Relaxed structures: Sb2SeTe2

A uniaxial stress strained Sb2SeTe2 along [11-20]. Positive strain is tensile. The atoms and the rest of the lattice relaxed, so that the only stress is the imposed one.

Sb2SeTe2 (R-3m), relaxed in PBE+D3(BJ):
{"group": "R-3m", "cell": {"a": 4.19, "c": 29.34}, "sites": [["Sb", "6c", 0, 0, 0.1064], ["Se", "3b", 0, 0, 0.5], ["Te", "6c", 0, 0, 0.2864]]}

Sb2SeTe2 (R-3m), +0.75% uniaxial strain along [11-20], relaxed in PBE+D3(BJ):
{"group": "C2/m", "cell": {"a": 7.242, "b": 4.22, "c": 10.034, "beta": 103.64}, "sites": [["Sb", "4i", 0.1065, 0, 0.3191], ["Se", "2d", 0, 0.5, 0.5], ["Te", "4i", 0.2137, 0.5, 0.1405]]}

Sb2SeTe2 (R-3m), +1.5% uniaxial strain along [11-20], relaxed in PBE+D3(BJ):
{"group": "C2/m", "cell": {"a": 7.23, "b": 4.252, "c": 9.991, "beta": 103.41}, "sites": [["Sb", "4i", 0.1067, 0, 0.3191], ["Se", "2d", 0, 0.5, 0.5], ["Te", "4i", 0.214, 0.5, 0.1404]]}

Sb2SeTe2 (R-3m), +2.25% uniaxial strain along [11-20], relaxed in PBE+D3(BJ):
{"group": "C2/m", "cell": {"a": 7.217, "b": 4.283, "c": 9.95, "beta": 103.16}, "sites": [["Sb", "4i", 0.1069, 0, 0.3191], ["Se", "2d", 0, 0.5, 0.5], ["Te", "4i", 0.2142, 0.5, 0.1404]]}

Sb2SeTe2 (R-3m), +2.25% uniaxial strain along [11-20], other dimensions held, relaxed in PBE+D3(BJ):
{"group": "C2/m", "cell": {"a": 7.255, "b": 4.283, "c": 10.078, "beta": 103.88}, "sites": [["Sb", "4i", 0.1054, 0, 0.3202], ["Se", "2d", 0, 0.5, 0.5], ["Te", "4i", 0.2111, 0.5, 0.1431]]}
